Relaxed structures: LiTiO2

In LiTiO2, one O atom in 16 (next to 4 Li and 2 Ti) was replaced by H, N or F. All runs used one cell of 32 atoms, in which the atoms and the lattice relaxed.

H substituting for O (next to 4 Li and 2 Ti) in LiTiO2 (P4/mmm), 1 in 16, relaxed in PBE (VASP):
{"group": "I4/mmm", "cell": {"a": 8.387, "c": 8.021}, "sites": [["H", "2a", 0, 0, 0], ["Li", "8i", 0, 0.261, 0], ["Li", "8j", 0, 0.2551, 0.5], ["O", "2b", 0, 0, 0.5], ["O", "4c", 0, 0.5, 0], ["O", "8h", 0.2492, 0.2492, 0], ["O", "16n", 0, 0.2483, 0.2489], ["Ti", "4d", 0, 0.5, 0.25], ["Ti", "4e", 0, 0, 0.2617], ["Ti", "8f", 0.25, 0.25, 0.25]]}

N substituting for O (next to 4 Li and 2 Ti) in LiTiO2 (P4/mmm), 1 in 16, relaxed in PBE (VASP):
{"group": "I4/mmm", "cell": {"a": 8.421, "c": 7.933}, "sites": [["Li", "8i", 0, 0.2498, 0], ["Li", "8j", 0, 0.2425, 0.5], ["N", "2a", 0, 0, 0], ["O", "2b", 0, 0, 0.5], ["O", "4c", 0, 0.5, 0], ["O", "8h", 0.2483, 0.2483, 0.5], ["O", "16n", 0, 0.2511, 0.2502], ["Ti", "4d", 0, 0.5, 0.25], ["Ti", "4e", 0, 0, 0.24], ["Ti", "8f", 0.25, 0.25, 0.25]]}

F substituting for O (next to 4 Li and 2 Ti) in LiTiO2 (P4/mmm), 1 in 16, relaxed in PBE (VASP):
{"group": "I4/mmm", "cell": {"a": 8.385, "c": 8.062}, "sites": [["F", "2a", 0, 0, 0], ["Li", "8i", 0, 0.2618, 0], ["Li", "8j", 0, 0.2572, 0.5], ["O", "2b", 0, 0, 0.5], ["O", "4c", 0, 0.5, 0], ["O", "8h", 0.2481, 0.2481, 0], ["O", "16n", 0, 0.2484, 0.2498], ["Ti", "4d", 0, 0.5, 0.25], ["Ti", "4e", 0, 0, 0.2655], ["Ti", "8f", 0.25, 0.25, 0.25]]}
